Computed properties of TiNbCoAl5 (P4/mmm)

This crystal was derived from TiTaCoAl5 (P4/mmm; itself made from TiTaAl6 by substitution) by replacing Ta by Nb.

How was it computed?
The geometry is from PBE (VASP, 450 eV cutoff) under symmetry constraints. Values from the machine-learned potential SevenNet-l3i5 follow a separate relaxation.

Computing times, on virtual CPUs of a shared server
Method | k-points | One run
PBE (VASP) | 9×9×4 | 96 s on 1 CPU
SevenNet-l3i5 | n/a | 1.6 s on 1 CPU
One run is the wall time to compute the 8-atom cell from scratch, at fixed geometry with those k-points, plus any analysis of its bands, orbitals and charges, which differs between methods.

The density of states is a broadened average over interpolated bands, and can be 20% or more from the value at the Fermi level itself. PBE: This metal's phonons change too much with the k-mesh or smearing to give. The properties listed below are for a state with no moment on Co.

Where are the atoms?
The crystal is tetragonal (P4/mmm). Its primitive cell in extended XYZ format, in Å:
8
Lattice="3.7918 0 0 0 3.7918 0 0 0 8.4682" pbc="T T T"
Al 1.896 1.896 0
Al 0 1.896 2.218
Al 1.896 0 6.251
Al 1.896 0 2.218
Al 0 1.896 6.251
Ti 1.896 1.896 4.234
Co 0 0 4.234
Nb 0 0 0

What does the calculation predict?
Formation energy (eV/atom): PBE gives −0.285, SevenNet-l3i5 gives −0.342
Volume per atom (Å³): PBE gives 15.22, SevenNet-l3i5 gives 15.27
Bulk modulus (GPa): PBE gives 126, SevenNet-l3i5 gives 124
Density of states at E_F (states/eV per atom): PBE gives 0.68
Shear modulus (GPa): PBE gives 77, SevenNet-l3i5 gives 31
Debye temperature from elasticity (K): PBE gives 547, SevenNet-l3i5 gives 353

It has no band gap in PBE, and the states at the Fermi level are mainly Co d and Ti d.

What is known of its stability?
At 0 K, PBE finds no imaginary vibration at the zone centre, though SevenNet-l3i5 finds it unstable, with imaginary vibration at the zone centre (down to 33i cm⁻¹).